Relaxed structures: Ga5AlAs6

In Ga5AlAs6, one Ga atom in 15 (site 1 of 5) was replaced by Ti or Ge. All runs used one cell of 36 atoms, in which the atoms and the lattice relaxed.

Ga5AlAs6 (P3m1), relaxed in PBE (GPAW):
{"group": "P3m1", "cell": {"a": 4.061, "c": 20.076}, "sites": [["Al", "1a", 0, 0, 0.4996], ["As", "1a", 0, 0, 0.2917], ["As", "1a", 0, 0, 0.6238], ["As", "1a", 0, 0, 0.9579], ["As", "1c", "2/3", "1/3", 0.1248], ["As", "1c", "2/3", "1/3", 0.4588], ["As", "1c", "2/3", "1/3", 0.791], ["Ga", "1a", 0, 0, 0.1669], ["Ga", "1a", 0, 0, 0.8331], ["Ga", "1c", "2/3", "1/3", 0.334], ["Ga", "1c", "2/3", "1/3", 0.6663], ["Ga", "1c", "2/3", "1/3", 0]]}

Ti substituting for Ga (site 1 of 5) in Ga5AlAs6 (P3m1), 1 in 15, spin-polarized, relaxed in PBE (GPAW):
{"group": "P31m", "cell": {"a": 7.057, "c": 20.119}, "sites": [["Al", "1a", 0, 0, 0.5002], ["Al", "2b", "1/3", "2/3", 0.4997], ["As", "1a", 0, 0, 0.0423], ["As", "1a", 0, 0, 0.3761], ["As", "1a", 0, 0, 0.7069], ["As", "2b", "1/3", "2/3", 0.0427], ["As", "2b", "1/3", "2/3", 0.3758], ["As", "2b", "1/3", "2/3", 0.7081], ["As", "3c", 0, 0.3323, 0.876], ["As", "3c", 0, 0.3332, 0.2092], ["As", "3c", 0, 0.3338, 0.5404], ["Ga", "1a", 0, 0, 0.1671], ["Ga", "2b", "1/3", "2/3", 0.1677], ["Ga", "2b", "1/3", "2/3", 0.833], ["Ga", "3c", 0, 0.3332, 0.334], ["Ga", "3c", 0, 0.3343, 0.0011], ["Ga", "3c", 0, 0.3354, 0.6651], ["Ti", "1a", 0, 0, 0.832]]}

Ge substituting for Ga (site 1 of 5) in Ga5AlAs6 (P3m1), 1 in 15, relaxed in PBE (GPAW):
{"group": "P31m", "cell": {"a": 7.074, "c": 20.034}, "sites": [["Al", "1a", 0, 0, 0.5], ["Al", "2b", "1/3", "2/3", 0.5003], ["As", "1a", 0, 0, 0.0421], ["As", "1a", 0, 0, 0.3756], ["As", "1a", 0, 0, 0.7076], ["As", "2b", "1/3", "2/3", 0.042], ["As", "2b", "1/3", "2/3", 0.3759], ["As", "2b", "1/3", "2/3", 0.7072], ["As", "3c", 0, 0.3328, 0.5409], ["As", "3c", 0, 0.3336, 0.2086], ["As", "3c", 0, 0.3383, 0.8755], ["Ga", "1a", 0, 0, 0.1678], ["Ga", "2b", "1/3", "2/3", 0.1676], ["Ga", "2b", "1/3", "2/3", 0.8315], ["Ga", "3c", 0, 0.3334, 0.0017], ["Ga", "3c", 0, 0.3336, 0.3338], ["Ga", "3c", 0, 0.3347, 0.666], ["Ge", "1a", 0, 0, 0.8345]]}
